Relaxed structures: KB3S5

In KB3S5, every K atom was replaced by Li, Rb or Cs. Each began in the structure of KB3S5, and the atoms and the lattice relaxed within its symmetry.

KB3S5 (P1), relaxed in PBEsol (VASP):
9
Lattice="5.4365 -0.049 0.034 -2.1325 5.6377 -0.0493 -1.0928 -0.954 5.998" pbc="T T T"
K 0.019 0.036 0.004
S 2.7 0.062 1.779
S 1.765 2.907 1.767
B 0.697 4.098 2.579
B 1.884 1.376 2.938
S 0.128 0.747 3.37
B -0.845 2.105 3.955
S -0.291 3.836 4.093
S 2.876 1.704 4.576

LiB3S5 (P1), relaxed in PBEsol (VASP):
9
Lattice="5.3112 -0.2171 -0.4269 -2.2512 5.5678 0.1669 -1.5521 -0.8635 5.5865" pbc="T T T"
Li 3.124 4.3 -0.135
S 2.119 0.136 1.196
S 1.326 3.011 1.382
B 0.295 4.183 2.265
B 1.465 1.427 2.484
S -0.239 0.833 3.084
B -1.068 2.207 3.809
S -0.45 3.936 3.922
S 2.558 1.642 4.057

LiB3S5 (P1), relaxed in r2SCAN (VASP):
9
Lattice="5.3509 -0.2172 -0.4268 -2.2675 5.6021 0.1557 -1.556 -0.8806 5.6894" pbc="T T T"
Li 3.137 4.303 -0.148
S 2.114 0.112 1.25
S 1.336 3.028 1.426
B 0.301 4.199 2.309
B 1.476 1.433 2.532
S -0.231 0.852 3.146
B -1.07 2.225 3.853
S -0.423 3.943 3.977
S 2.592 1.67 4.098

RbB3S5 (P1), relaxed in PBEsol (VASP):
9
Lattice="5.4424 -0.0473 0.0804 -2.1334 5.6427 -0.2184 -1.0433 -1.1141 6.3478" pbc="T T T"
Rb 0.043 0.189 -0.002
S 1.81 2.775 1.883
S 2.732 -0.079 1.978
B 0.73 3.987 2.652
B 1.907 1.27 3.09
S 0.147 0.655 3.522
B -0.83 2.029 4.063
S -0.271 3.761 4.165
S 2.891 1.638 4.725

CsB3S5 (P1), relaxed in PBEsol (VASP):
9
Lattice="5.4527 -0.0486 0.1124 -2.1385 5.6486 -0.1722 -1.0088 -1.0529 6.7464" pbc="T T T"
Cs 0.073 0.171 0.014
S 1.831 2.826 2.137
S 2.762 -0.031 2.218
B 0.755 4.033 2.921
B 1.921 1.308 3.328
S 0.159 0.687 3.741
B -0.822 2.056 4.29
S -0.255 3.786 4.426
S 2.902 1.661 4.967

RbB3S5 (P1), held on the lattice of KB3S5, relaxed in HSE06 (VASP):
9
Lattice="5.4658 -0.0321 0.0317 -2.1262 5.6665 -0.062 -1.1057 -0.9775 6.213" pbc="T T T"
Rb 0.026 0.056 0.023
S 2.718 0.05 1.913
S 1.767 2.913 1.873
B 0.705 4.109 2.68
B 1.894 1.385 3.046
S 0.145 0.763 3.491
B -0.846 2.111 4.042
S -0.299 3.836 4.173
S 2.907 1.722 4.663

RbB3S5 (P1), held on the lattice of KB3S5, relaxed in PBEsol (VASP):
9
Lattice="5.4367 -0.0492 0.0343 -2.1328 5.6375 -0.0549 -1.0925 -0.9597 5.9993" pbc="T T T"
Rb 0.041 0.041 0.007
S 2.722 0.065 1.8
S 1.771 2.906 1.77
B 0.696 4.095 2.578
B 1.882 1.375 2.94
S 0.127 0.746 3.361
B -0.856 2.098 3.944
S -0.32 3.83 4.07
S 2.87 1.689 4.575
